Relaxed structures: Pb3HgSeTe3

In Pb3HgSeTe3, every Hg atom was replaced by Mg, Zn or Cd. Each began in the structure of Pb3HgSeTe3, and the atoms and the lattice relaxed within its symmetry.

Pb3HgSeTe3 (Amm2), relaxed in HSE06 (our DFT code):
{"group": "Amm2", "cell": {"a": 4.554, "b": 12.207, "c": 9.713}, "sites": [["Hg", "2b", 0.5, 0, 0.8241], ["Pb", "2b", 0.5, 0, 0.2659], ["Pb", "4d", 0, 0.2358, 0.5031], ["Se", "2a", 0, 0, 0.4512], ["Te", "2a", 0, 0, 0.0048], ["Te", "4e", 0.5, 0.2244, 0.7239]]}

Pb3HgSeTe3 (Amm2), relaxed in BLYP (VASP) (doubtful: it relaxed to a cell whose proportions differ from the given one's by over 8%):
{"group": "Amm2", "cell": {"a": 4.705, "b": 12.403, "c": 10.893}, "sites": [["Hg", "2b", 0.5, 0, 0.8362], ["Pb", "2b", 0.5, 0, 0.2575], ["Pb", "4d", 0, 0.2284, 0.5231], ["Se", "2a", 0, 0, 0.4243], ["Te", "2a", 0, 0, 0.0012], ["Te", "4e", 0.5, 0.2205, 0.7172]]}

Pb3HgSeTe3 (Amm2), relaxed in r2SCAN+SOC (our DFT code):
{"group": "Amm2", "cell": {"a": 4.549, "b": 12.224, "c": 9.747}, "sites": [["Hg", "2b", 0.5, 0, 0.8229], ["Pb", "2b", 0.5, 0, 0.2675], ["Pb", "4d", 0, 0.2362, 0.5056], ["Se", "2a", 0, 0, 0.4524], ["Te", "2a", 0, 0, 0.0022], ["Te", "4e", 0.5, 0.2242, 0.722]]}

Pb3HgSeTe3 (Amm2), relaxed in HISS (our DFT code):
{"group": "Amm2", "cell": {"a": 4.528, "b": 12.156, "c": 9.726}, "sites": [["Hg", "2b", 0.5, 0, 0.8245], ["Pb", "2b", 0.5, 0, 0.2659], ["Pb", "4d", 0, 0.2353, 0.5049], ["Se", "2a", 0, 0, 0.45], ["Te", "2a", 0, 0, 0.0036], ["Te", "4e", 0.5, 0.2233, 0.723]]}

Pb3HgSeTe3 (Amm2), relaxed in LDA (CP2K):
{"group": "Amm2", "cell": {"a": 4.457, "b": 11.995, "c": 9.111}, "sites": [["Hg", "2b", 0.5, 0, 0.8076], ["Pb", "2b", 0.5, 0, 0.2769], ["Pb", "4d", 0, 0.2398, 0.4916], ["Se", "2a", 0, 0, 0.4769], ["Te", "2a", 0, 0, 0.0078], ["Te", "4e", 0.5, 0.2316, 0.7238]]}

Pb3MgSeTe3 (Amm2), relaxed in PBEsol (our DFT code):
{"group": "Amm2", "cell": {"a": 4.419, "b": 12.353, "c": 9.006}, "sites": [["Mg", "2b", 0.5, 0, 0.7057], ["Pb", "2b", 0.5, 0, 0.2389], ["Pb", "4d", 0, 0.2432, 0.5083], ["Se", "2a", 0, 0, 0.5278], ["Te", "2a", 0, 0, 0.994], ["Te", "4e", 0.5, 0.2357, 0.7585]]}

Pb3MgSeTe3 (Amm2), relaxed in r2SCAN (our DFT code):
{"group": "Amm2", "cell": {"a": 4.479, "b": 12.456, "c": 9.279}, "sites": [["Mg", "2b", 0.5, 0, 0.6882], ["Pb", "2b", 0.5, 0, 0.2368], ["Pb", "4d", 0, 0.2441, 0.5089], ["Se", "2a", 0, 0, 0.5306], ["Te", "2a", 0, 0, 0.0084], ["Te", "4e", 0.5, 0.2316, 0.759]]}

Pb3MgSeTe3 (Amm2), relaxed in r2SCAN+SOC (our DFT code):
{"group": "Amm2", "cell": {"a": 4.471, "b": 12.449, "c": 9.29}, "sites": [["Mg", "2b", 0.5, 0, 0.6875], ["Pb", "2b", 0.5, 0, 0.234], ["Pb", "4d", 0, 0.2433, 0.5089], ["Se", "2a", 0, 0, 0.5322], ["Te", "2a", 0, 0, 0.0078], ["Te", "4e", 0.5, 0.2312, 0.7604]]}

Pb3ZnSeTe3 (Amm2), relaxed in PBEsol (our DFT code):
{"group": "Amm2", "cell": {"a": 4.433, "b": 11.997, "c": 9.416}, "sites": [["Pb", "2b", 0.5, 0, 0.2601], ["Pb", "4d", 0, 0.2367, 0.5015], ["Se", "2a", 0, 0, 0.4538], ["Te", "2a", 0, 0, 0.9872], ["Te", "4e", 0.5, 0.2166, 0.734], ["Zn", "2b", 0.5, 0, 0.8278]]}

Pb3ZnSeTe3 (Amm2), relaxed in r2SCAN+SOC (our DFT code):
{"group": "Amm2", "cell": {"a": 4.443, "b": 12.058, "c": 9.931}, "sites": [["Pb", "2b", 0.5, 0, 0.2561], ["Pb", "4d", 0, 0.2332, 0.5155], ["Se", "2a", 0, 0, 0.4384], ["Te", "2a", 0, 0, 0.9833], ["Te", "4e", 0.5, 0.2123, 0.7296], ["Zn", "2b", 0.5, 0, 0.8321]]}

Pb3CdSeTe3 (Amm2), relaxed in HSE06 (our DFT code):
{"group": "Amm2", "cell": {"a": 4.551, "b": 12.286, "c": 9.572}, "sites": [["Cd", "2b", 0.5, 0, 0.8173], ["Pb", "2b", 0.5, 0, 0.2699], ["Pb", "4d", 0, 0.2373, 0.5008], ["Se", "2a", 0, 0, 0.4599], ["Te", "2a", 0, 0, 0.9995], ["Te", "4e", 0.5, 0.2268, 0.7259]]}

Pb3CdSeTe3 (Amm2), relaxed in PBEsol (our DFT code):
{"group": "Amm2", "cell": {"a": 4.51, "b": 12.205, "c": 9.161}, "sites": [["Cd", "2b", 0.5, 0, 0.8065], ["Pb", "2b", 0.5, 0, 0.2779], ["Pb", "4d", 0, 0.2403, 0.4888], ["Se", "2a", 0, 0, 0.4816], ["Te", "2a", 0, 0, 0.001], ["Te", "4e", 0.5, 0.2305, 0.7277]]}

Pb3CdSeTe3 (Amm2), relaxed in r2SCAN (our DFT code):
{"group": "Amm2", "cell": {"a": 4.563, "b": 12.323, "c": 9.518}, "sites": [["Cd", "2b", 0.5, 0, 0.8142], ["Pb", "2b", 0.5, 0, 0.272], ["Pb", "4d", 0, 0.2379, 0.4995], ["Se", "2a", 0, 0, 0.4647], ["Te", "2a", 0, 0, 0.9982], ["Te", "4e", 0.5, 0.2275, 0.726]]}

Pb3CdSeTe3 (Amm2), relaxed in BLYP (VASP) (doubtful: it relaxed to a cell whose proportions differ from the given one's by over 8%):
{"group": "Amm2", "cell": {"a": 4.686, "b": 12.378, "c": 10.914}, "sites": [["Cd", "2b", 0.5, 0, 0.8355], ["Pb", "2b", 0.5, 0, 0.2573], ["Pb", "4d", 0, 0.2283, 0.5246], ["Se", "2a", 0, 0, 0.4241], ["Te", "2a", 0, 0, 0.9965], ["Te", "4e", 0.5, 0.2185, 0.7187]]}

Pb3CdSeTe3 (Amm2), relaxed in r2SCAN+SOC (our DFT code):
{"group": "Amm2", "cell": {"a": 4.546, "b": 12.309, "c": 9.607}, "sites": [["Cd", "2b", 0.5, 0, 0.8144], ["Pb", "2b", 0.5, 0, 0.2727], ["Pb", "4d", 0, 0.2382, 0.5037], ["Se", "2a", 0, 0, 0.4623], ["Te", "2a", 0, 0, 0.9962], ["Te", "4e", 0.5, 0.2269, 0.7235]]}

Pb3CdSeTe3 (Amm2), relaxed in HISS (our DFT code):
{"group": "Amm2", "cell": {"a": 4.528, "b": 12.241, "c": 9.585}, "sites": [["Cd", "2b", 0.5, 0, 0.8178], ["Pb", "2b", 0.5, 0, 0.2696], ["Pb", "4d", 0, 0.237, 0.503], ["Se", "2a", 0, 0, 0.4583], ["Te", "2a", 0, 0, 0.9987], ["Te", "4e", 0.5, 0.2262, 0.7248]]}

Pb3CdSeTe3 (Amm2), relaxed in LDA (CP2K):
{"group": "Amm2", "cell": {"a": 4.442, "b": 12.086, "c": 9.022}, "sites": [["Cd", "2b", 0.5, 0, 0.7992], ["Pb", "2b", 0.5, 0, 0.2807], ["Pb", "4d", 0, 0.241, 0.4914], ["Se", "2a", 0, 0, 0.4856], ["Te", "2a", 0, 0, 0.9998], ["Te", "4e", 0.5, 0.2332, 0.7259]]}
